Relaxed structures: Co2PtNi2Al5

Films of Co2PtNi2Al5 with (101) faces were cut to different thicknesses. Each has the bulk's composition, and bare surfaces. Indices refer to the conventional cell of the ordered crystal (P4/mmm). The in-plane lattice was held at the bulk's, and all atoms relaxed.

Co2PtNi2Al5 (P4/mmm), relaxed in PBEsol:
{"group": "P4/mmm", "cell": {"a": 2.814, "c": 15.224}, "sites": [["Al", "1c", 0.5, 0.5, 0], ["Al", "2h", 0.5, 0.5, 0.1938], ["Al", "2h", 0.5, 0.5, 0.3828], ["Co", "2g", 0, 0, 0.2886], ["Ni", "2g", 0, 0, 0.0966], ["Pt", "1b", 0, 0, 0.5]]}

The (101) surface of Co2PtNi2Al5 (P4/mmm), 5.5 Å film, spin-polarized, relaxed in PBEsol:
20
Lattice="15.4816 0 0 0 2.814 0 0 0 17.9994" pbc="T T F"
Al 9.083 1.407 6.288
Al 12.21 1.407 6.896
Ni 1.883 0 6.954
Pt 7.239 0 7.341
Co 4.535 0 7.406
Co 10.403 0 7.73
Al 0.051 1.407 7.673
Ni 13.578 0 8.336
Al 2.898 1.407 8.536
Al 5.73 1.407 8.966
Al 8.729 1.407 9.033
Al 11.56 1.407 9.464
Ni 0.88 0 9.663
Co 4.056 0 10.269
Al 14.407 1.407 10.326
Co 9.924 0 10.593
Pt 7.219 0 10.658
Ni 12.576 0 11.046
Al 2.249 1.407 11.103
Al 5.376 1.407 11.711

The (101) surface of Co2PtNi2Al5 (P4/mmm), 5.5 Å film, spin-polarized, relaxed in r2SCAN (doubtful):
20
Lattice="15.4961 0 0 0 2.816 0 0 0 17.9994" pbc="T T F"
Al 9.041 1.408 6.252
Al 12.165 1.408 6.795
Ni 1.934 0 6.99
Co 4.512 0 7.264
Pt 7.197 0 7.33
Co 10.376 0 7.698
Al 0.085 1.408 7.737
Ni 13.533 0 8.236
Al 2.876 1.408 8.623
Al 5.731 1.408 9
Al 8.741 1.408 9
Al 11.597 1.408 9.377
Ni 0.94 0 9.763
Co 4.096 0 10.302
Al 14.387 1.408 10.263
Pt 7.275 0 10.669
Co 9.96 0 10.735
Ni 12.538 0 11.009
Al 2.308 1.408 11.204
Al 5.431 1.408 11.747

The (101) surface of Co2PtNi2Al5 (P4/mmm), 8.3 Å film, spin-polarized, relaxed in PBEsol:
30
Lattice="15.4816 0 0 0 2.814 0 0 0 20.7665" pbc="T T F"
Al 9.262 1.407 6.37
Ni 1.79 0 6.84
Co 4.382 0 7.148
Al 12.328 1.407 7.114
Pt 7.359 0 7.305
Al 15.469 1.407 7.6
Co 10.531 0 7.912
Al 2.871 1.407 8.4
Ni 13.638 0 8.605
Al 5.598 1.407 8.638
Al 8.765 1.407 9.047
Ni 1.05 0 9.48
Al 11.66 1.407 9.679
Co 4.066 0 10.075
Pt 6.974 0 10.383
Al 14.714 1.407 10.383
Co 9.881 0 10.691
Al 2.287 1.407 11.088
Ni 12.897 0 11.287
Al 5.182 1.407 11.72
Al 8.349 1.407 12.129
Ni 0.309 0 12.161
Al 11.076 1.407 12.367
Co 3.416 0 12.855
Al 13.96 1.407 13.166
Pt 6.589 0 13.462
Co 9.565 0 13.619
Al 1.619 1.407 13.652
Ni 12.157 0 13.927
Al 4.685 1.407 14.396

The (101) surface of Co2PtNi2Al5 (P4/mmm), 8.3 Å film, spin-polarized, relaxed in r2SCAN (doubtful):
30
Lattice="15.4961 0 0 0 2.816 0 0 0 20.7665" pbc="T T F"
Al 9.249 1.408 6.345
Ni 1.811 0 6.817
Co 4.45 0 6.963
Al 12.31 1.408 7.071
Pt 7.336 0 7.281
Al 0.004 1.408 7.637
Co 10.503 0 7.879
Al 2.875 1.408 8.394
Ni 13.617 0 8.584
Al 5.605 1.408 8.663
Al 8.784 1.408 9.048
Ni 1.084 0 9.499
Al 11.64 1.408 9.649
Co 4.075 0 10.031
Pt 6.98 0 10.383
Al 14.728 1.408 10.383
Co 9.885 0 10.736
Al 2.32 1.408 11.117
Ni 12.876 0 11.267
Al 5.177 1.408 11.719
Al 8.355 1.408 12.103
Ni 0.343 0 12.183
Al 11.085 1.408 12.372
Co 3.457 0 12.888
Al 13.956 1.408 13.13
Pt 6.624 0 13.486
Al 1.65 1.408 13.696
Co 9.51 0 13.803
Ni 12.15 0 13.949
Al 4.711 1.408 14.421

The (101) surface of Co2PtNi2Al5 (P4/mmm), 11.1 Å film, spin-polarized, relaxed in PBEsol:
40
Lattice="15.4816 0 0 0 2.814 0 0 0 23.5336" pbc="T T F"
Al 9.363 1.407 6.548
Ni 1.701 0 6.698
Co 4.267 0 7.044
Al 12.369 1.407 7.138
Pt 7.514 0 7.526
Al 15.412 1.407 7.501
Co 10.633 0 8.065
Al 2.766 1.407 8.262
Al 5.526 1.407 8.513
Ni 13.676 0 8.622
Al 8.897 1.407 9.243
Ni 0.996 0 9.366
Al 11.841 1.407 9.776
Co 3.919 0 9.907
Pt 6.841 0 10.343
Al 14.732 1.407 10.373
Co 10.122 0 10.836
Al 2.211 1.407 10.998
Ni 12.997 0 11.475
Al 4.997 1.407 11.56
Al 8.438 1.407 11.974
Ni 0.439 0 12.059
Al 11.224 1.407 12.535
Co 3.314 0 12.698
Pt 6.595 0 13.19
Al 14.185 1.407 13.161
Co 9.516 0 13.627
Al 1.595 1.407 13.757
Ni 12.44 0 14.167
Al 4.539 1.407 14.291
Ni 15.241 0 14.912
Al 7.909 1.407 15.021
Al 10.67 1.407 15.272
Co 2.802 0 15.468
Pt 5.922 0 16.008
Al 13.506 1.407 16.033
Al 1.067 1.407 16.396
Co 9.168 0 16.489
Ni 11.734 0 16.836
Al 4.073 1.407 16.986
